Relaxed structures: ScZrSi2As2

In ScZrSi2As2, every As atom was replaced by P, Sb or Bi. Each began in the structure of ScZrSi2As2, and the atoms and the lattice relaxed within its symmetry.

ScZrSi2As2 (P4mm), relaxed in SG4 (VASP):
{"group": "P4mm", "cell": {"a": 3.557, "c": 8.352}, "sites": [["As", "1a", 0, 0, 0.3427], ["As", "1b", 0.5, 0.5, 0.125], ["Sc", "1a", 0, 0, 0.993], ["Si", "2c", 0, 0.5, 0.7278], ["Zr", "1b", 0.5, 0.5, 0.4654]]}

ScZrSi2As2 (P4mm), relaxed in optB86b-vdW (VASP):
{"group": "P4mm", "cell": {"a": 3.612, "c": 8.355}, "sites": [["As", "1a", 0, 0, 0.3489], ["As", "1b", 0.5, 0.5, 0.117], ["Sc", "1a", 0, 0, 0.9955], ["Si", "2c", 0, 0.5, 0.7283], ["Zr", "1b", 0.5, 0.5, 0.4637]]}

ScZrSi2As2 (P4mm), relaxed in r2SCAN+SOC (our DFT code):
{"group": "P4mm", "cell": {"a": 3.609, "c": 8.413}, "sites": [["As", "1a", 0, 0, 0.3501], ["As", "1b", 0.5, 0.5, 0.1177], ["Sc", "1a", 0, 0, 0.9966], ["Si", "2c", 0, 0.5, 0.7274], ["Zr", "1b", 0.5, 0.5, 0.4625]]}

ScZrSi2As2 (P4mm), relaxed in HISS (our DFT code):
{"group": "P4mm", "cell": {"a": 3.581, "c": 8.417}, "sites": [["As", "1a", 0, 0, 0.3528], ["As", "1b", 0.5, 0.5, 0.1212], ["Sc", "1a", 0, 0, 0.9949], ["Si", "2c", 0, 0.5, 0.7259], ["Zr", "1b", 0.5, 0.5, 0.461]]}

ScZrSi2As2 (P4mm), relaxed in HSE06 (our DFT code):
{"group": "P4mm", "cell": {"a": 3.591, "c": 8.413}, "sites": [["As", "1a", 0, 0, 0.352], ["As", "1b", 0.5, 0.5, 0.1211], ["Sc", "1a", 0, 0, 0.9947], ["Si", "2c", 0, 0.5, 0.7262], ["Zr", "1b", 0.5, 0.5, 0.4615]]}

ScZrSi2As2 (P4mm), relaxed in LDA (CP2K):
{"group": "P4mm", "cell": {"a": 3.551, "c": 8.248}, "sites": [["As", "1a", 0, 0, 0.3462], ["As", "1b", 0.5, 0.5, 0.1188], ["Sc", "1a", 0, 0, 0.9958], ["Si", "2c", 0, 0.5, 0.7285], ["Zr", "1b", 0.5, 0.5, 0.464]]}

ScZrSi2P2 (P4mm), unstable to distortion according to a learned potential, relaxed in PBEsol (our DFT code):
{"group": "P4mm", "cell": {"a": 3.571, "c": 7.847}, "sites": [["P", "1a", 0, 0, 0.3625], ["P", "1b", 0.5, 0.5, 0.0898], ["Sc", "1a", 0, 0, 0.0176], ["Si", "2c", 0, 0.5, 0.7313], ["Zr", "1b", 0.5, 0.5, 0.4494]]}

ScZrSi2P2 (P4mm), unstable to distortion according to a learned potential, relaxed in optB86b-vdW (VASP):
{"group": "P4mm", "cell": {"a": 3.592, "c": 7.965}, "sites": [["P", "1a", 0, 0, 0.3607], ["P", "1b", 0.5, 0.5, 0.0928], ["Sc", "1a", 0, 0, 0.017], ["Si", "2c", 0, 0.5, 0.7308], ["Zr", "1b", 0.5, 0.5, 0.4497]]}

ScZrSi2P2 (P4mm), unstable to distortion according to a learned potential, relaxed in r2SCAN+SOC (our DFT code):
{"group": "P4mm", "cell": {"a": 3.587, "c": 8.068}, "sites": [["P", "1a", 0, 0, 0.3601], ["P", "1b", 0.5, 0.5, 0.0946], ["Sc", "1a", 0, 0, 0.0174], ["Si", "2c", 0, 0.5, 0.7299], ["Zr", "1b", 0.5, 0.5, 0.4499]]}

ScZrSi2P2 (P4mm), unstable to distortion according to a learned potential, relaxed in HSE06 (our DFT code):
{"group": "P4mm", "cell": {"a": 3.552, "c": 8.126}, "sites": [["P", "1a", 0, 0, 0.356], ["P", "1b", 0.5, 0.5, 0.1044], ["Sc", "1a", 0, 0, 0.0148], ["Si", "2c", 0, 0.5, 0.7287], ["Zr", "1b", 0.5, 0.5, 0.4493]]}

ScZrSi2Sb2 (P4mm), relaxed in PBEsol (our DFT code):
{"group": "P4mm", "cell": {"a": 3.699, "c": 8.733}, "sites": [["Sb", "1a", 0, 0, 0.3421], ["Sb", "1b", 0.5, 0.5, 0.1297], ["Sc", "1a", 0, 0, 0.9699], ["Si", "2c", 0, 0.5, 0.7271], ["Zr", "1b", 0.5, 0.5, 0.4859]]}

ScZrSi2Sb2 (P4mm), relaxed in optB86b-vdW (VASP):
{"group": "P4mm", "cell": {"a": 3.735, "c": 8.782}, "sites": [["Sb", "1a", 0, 0, 0.3435], ["Sb", "1b", 0.5, 0.5, 0.1284], ["Sc", "1a", 0, 0, 0.9694], ["Si", "2c", 0, 0.5, 0.7272], ["Zr", "1b", 0.5, 0.5, 0.4862]]}

ScZrSi2Sb2 (P4mm), relaxed in r2SCAN+SOC (our DFT code):
{"group": "P4mm", "cell": {"a": 3.731, "c": 8.85}, "sites": [["Sb", "1a", 0, 0, 0.3426], ["Sb", "1b", 0.5, 0.5, 0.1312], ["Sc", "1a", 0, 0, 0.9684], ["Si", "2c", 0, 0.5, 0.7266], ["Zr", "1b", 0.5, 0.5, 0.4865]]}

ScZrSi2Sb2 (P4mm), relaxed in HSE06 (our DFT code):
{"group": "P4mm", "cell": {"a": 3.716, "c": 8.816}, "sites": [["Sb", "1a", 0, 0, 0.3452], ["Sb", "1b", 0.5, 0.5, 0.1337], ["Sc", "1a", 0, 0, 0.9674], ["Si", "2c", 0, 0.5, 0.7252], ["Zr", "1b", 0.5, 0.5, 0.4852]]}

ScZrSi2Bi2 (P4mm), relaxed in PBEsol (our DFT code):
{"group": "P4mm", "cell": {"a": 3.782, "c": 8.88}, "sites": [["Bi", "1a", 0, 0, 0.3507], ["Bi", "1b", 0.5, 0.5, 0.1255], ["Sc", "1a", 0, 0, 0.9594], ["Si", "2c", 0, 0.5, 0.726], ["Zr", "1b", 0.5, 0.5, 0.4942]]}

ScZrSi2Bi2 (P4mm), relaxed in SG4 (VASP):
{"group": "P4mm", "cell": {"a": 3.774, "c": 8.881}, "sites": [["Bi", "1a", 0, 0, 0.3499], ["Bi", "1b", 0.5, 0.5, 0.1262], ["Sc", "1a", 0, 0, 0.9595], ["Si", "2c", 0, 0.5, 0.726], ["Zr", "1b", 0.5, 0.5, 0.4943]]}

ScZrSi2Bi2 (P4mm), relaxed in optB86b-vdW (VASP):
{"group": "P4mm", "cell": {"a": 3.815, "c": 8.932}, "sites": [["Bi", "1a", 0, 0, 0.3513], ["Bi", "1b", 0.5, 0.5, 0.125], ["Sc", "1a", 0, 0, 0.9587], ["Si", "2c", 0, 0.5, 0.7261], ["Zr", "1b", 0.5, 0.5, 0.4947]]}

ScZrSi2Bi2 (P4mm), relaxed in r2SCAN+SOC (our DFT code):
{"group": "P4mm", "cell": {"a": 3.813, "c": 9.071}, "sites": [["Bi", "1a", 0, 0, 0.3576], ["Bi", "1b", 0.5, 0.5, 0.126], ["Sc", "1a", 0, 0, 0.9548], ["Si", "2c", 0, 0.5, 0.7245], ["Zr", "1b", 0.5, 0.5, 0.4945]]}

ScZrSi2Bi2 (P4mm), relaxed in HISS (our DFT code):
{"group": "P4mm", "cell": {"a": 3.793, "c": 8.957}, "sites": [["Bi", "1a", 0, 0, 0.3552], ["Bi", "1b", 0.5, 0.5, 0.1317], ["Sc", "1a", 0, 0, 0.9557], ["Si", "2c", 0, 0.5, 0.7233], ["Zr", "1b", 0.5, 0.5, 0.4926]]}

ScZrSi2Bi2 (P4mm), relaxed in HSE06 (our DFT code):
{"group": "P4mm", "cell": {"a": 3.803, "c": 8.953}, "sites": [["Bi", "1a", 0, 0, 0.3545], ["Bi", "1b", 0.5, 0.5, 0.1302], ["Sc", "1a", 0, 0, 0.9567], ["Si", "2c", 0, 0.5, 0.7238], ["Zr", "1b", 0.5, 0.5, 0.4929]]}

ScZrSi2Bi2 (P4mm), relaxed in LDA (CP2K):
{"group": "P4mm", "cell": {"a": 3.763, "c": 8.804}, "sites": [["Bi", "1a", 0, 0, 0.3518], ["Bi", "1b", 0.5, 0.5, 0.1226], ["Sc", "1a", 0, 0, 0.9607], ["Si", "2c", 0, 0.5, 0.7265], ["Zr", "1b", 0.5, 0.5, 0.4936]]}

ScZrSi2P2 (P4mm), held on the lattice of ScZrSi2As2, relaxed in r2SCAN (our DFT code):
{"group": "P4mm", "cell": {"a": 3.609, "c": 8.411}, "sites": [["P", "1a", 0, 0, 0.36], ["P", "1b", 0.5, 0.5, 0.1048], ["Sc", "1a", 0, 0, 0.0155], ["Si", "2c", 0, 0.5, 0.7262], ["Zr", "1b", 0.5, 0.5, 0.4491]]}

ScZrSi2P2 (P4mm), held on the lattice of ScZrSi2As2, relaxed in PBEsol (our DFT code):
{"group": "P4mm", "cell": {"a": 3.575, "c": 8.31}, "sites": [["P", "1a", 0, 0, 0.3565], ["P", "1b", 0.5, 0.5, 0.1086], ["Sc", "1a", 0, 0, 0.0121], ["Si", "2c", 0, 0.5, 0.7271], ["Zr", "1b", 0.5, 0.5, 0.4504]]}

ScZrSi2P2 (P4mm), held on the lattice of ScZrSi2As2, relaxed in optB86b-vdW (VASP):
{"group": "P4mm", "cell": {"a": 3.612, "c": 8.356}, "sites": [["P", "1a", 0, 0, 0.359], ["P", "1b", 0.5, 0.5, 0.1036], ["Sc", "1a", 0, 0, 0.0143], ["Si", "2c", 0, 0.5, 0.7275], ["Zr", "1b", 0.5, 0.5, 0.4499]]}

ScZrSi2P2 (P4mm), held on the lattice of ScZrSi2As2, relaxed in r2SCAN+SOC (our DFT code):
{"group": "P4mm", "cell": {"a": 3.609, "c": 8.414}, "sites": [["P", "1a", 0, 0, 0.36], ["P", "1b", 0.5, 0.5, 0.1049], ["Sc", "1a", 0, 0, 0.0153], ["Si", "2c", 0, 0.5, 0.7262], ["Zr", "1b", 0.5, 0.5, 0.4491]]}

ScZrSi2P2 (P4mm), held on the lattice of ScZrSi2As2, relaxed in HSE06 (our DFT code):
{"group": "P4mm", "cell": {"a": 3.59, "c": 8.416}, "sites": [["P", "1a", 0, 0, 0.3586], ["P", "1b", 0.5, 0.5, 0.1116], ["Sc", "1a", 0, 0, 0.0129], ["Si", "2c", 0, 0.5, 0.7252], ["Zr", "1b", 0.5, 0.5, 0.4484]]}
